Relaxed structures: ZrPtNi2Si4

Shear strain was applied to ZrPtNi2Si4 between [010] and [001]. The strain is the decrease of the right angle between them, in hundredths of a radian. Indices refer to the conventional cell of the ordered crystal (Pm). Only the atoms relaxed in the strained cells.

ZrPtNi2Si4 (Pm), relaxed in r2SCAN (VASP):
{"group": "Pm", "cell": {"a": 5.1, "b": 3.524, "c": 6.685, "beta": 104.3}, "sites": [["Ni", "1b", 0.0214, 0.5, 0.7906], ["Ni", "1b", 0.522, 0.5, 0.8243], ["Pt", "1a", 0.4523, 0, 0.3584], ["Si", "1a", 0.2157, 0, 0.6422], ["Si", "1a", 0.7298, 0, 0.7099], ["Si", "1b", 0.3485, 0.5, 0.1028], ["Si", "1b", 0.8222, 0.5, 0.439], ["Zr", "1a", 0.888, 0, 0.1329]]}

ZrPtNi2Si4 (Pm), relaxed in PBEsol (VASP):
{"group": "Pm", "cell": {"a": 5.085, "b": 3.497, "c": 6.683, "beta": 104.29}, "sites": [["Ni", "1b", 0.0209, 0.5, 0.7914], ["Ni", "1b", 0.5226, 0.5, 0.8261], ["Pt", "1a", 0.4516, 0, 0.3593], ["Si", "1a", 0.2162, 0, 0.6425], ["Si", "1a", 0.7294, 0, 0.71], ["Si", "1b", 0.3461, 0.5, 0.1029], ["Si", "1b", 0.8263, 0.5, 0.4366], ["Zr", "1a", 0.8869, 0, 0.1312]]}

ZrPtNi2Si4 (Pm), +1.5% shear strain between [010] and [001], relaxed in r2SCAN (VASP):
8
Lattice="-0.0095 -1.2546 4.9445 -3.5237 -0.0262 0 -0.0505 -6.682 0.0028" pbc="T T T"
Ni -1.774 -1.439 0.106
Si -3.536 -2.688 1.067
Si -1.803 -6.446 1.725
Pt -0.048 -4.855 2.239
Ni -1.78 -1.843 2.58
Si -3.544 -2.88 3.609
Si -1.806 -4.793 4.068
Zr -3.568 -6.934 4.394

ZrPtNi2Si4 (Pm), +1.5% shear strain between [010] and [001], relaxed in PBEsol (VASP):
8
Lattice="-0.0094 -1.2538 4.9285 -3.4972 -0.0262 0 -0.0501 -6.6813 0.0019" pbc="T T T"
Ni -1.761 -1.432 0.103
Si -3.509 -2.686 1.066
Si -1.788 -6.441 1.707
Pt -0.048 -4.847 2.227
Ni -1.767 -1.831 2.575
Si -3.517 -2.878 3.596
Si -1.792 -4.814 4.074
Zr -3.542 -6.943 4.373

ZrPtNi2Si4 (Pm), +3% shear strain between [010] and [001], relaxed in r2SCAN (VASP):
8
Lattice="-0.0189 -1.2546 4.9445 -3.5237 -0.0524 0 -0.101 -6.682 0.0028" pbc="T T T"
Ni -1.786 -1.451 0.106
Si -3.548 -2.715 1.066
Si -1.844 -6.459 1.726
Pt -0.097 -4.854 2.239
Ni -1.797 -1.858 2.58
Si -3.564 -2.905 3.61
Si -1.85 -4.807 4.068
Zr -3.613 -6.959 4.394

ZrPtNi2Si4 (Pm), +3% shear strain between [010] and [001], relaxed in PBEsol (VASP):
8
Lattice="-0.0188 -1.2538 4.9285 -3.4972 -0.0524 0 -0.1003 -6.6813 0.0019" pbc="T T T"
Ni -1.774 -1.445 0.103
Si -3.521 -2.713 1.065
Si -1.828 -6.454 1.708
Pt -0.096 -4.846 2.228
Ni -1.786 -1.846 2.574
Si -3.538 -2.903 3.596
Si -1.835 -4.827 4.074
Zr -3.586 -6.968 4.374

ZrPtNi2Si4 (Pm), +4.5% shear strain between [010] and [001], relaxed in r2SCAN (VASP):
8
Lattice="-0.0284 -1.2546 4.9445 -3.5237 -0.0787 0 -0.1515 -6.682 0.0028" pbc="T T T"
Ni -1.799 -1.464 0.106
Si -3.56 -2.742 1.066
Si -1.885 -6.472 1.726
Pt -0.145 -4.854 2.239
Ni -1.816 -1.871 2.579
Si -3.584 -2.93 3.609
Si -1.893 -4.821 4.069
Zr -3.657 -6.984 4.394

ZrPtNi2Si4 (Pm), +4.5% shear strain between [010] and [001], relaxed in PBEsol (VASP):
8
Lattice="-0.0282 -1.2538 4.9285 -3.4972 -0.0787 0 -0.1504 -6.6813 0.0019" pbc="T T T"
Ni -1.785 -1.458 0.103
Si -3.533 -2.741 1.065
Si -1.867 -6.467 1.709
Pt -0.144 -4.846 2.228
Ni -1.805 -1.859 2.573
Si -3.557 -2.928 3.596
Si -1.878 -4.841 4.074
Zr -3.63 -6.993 4.374
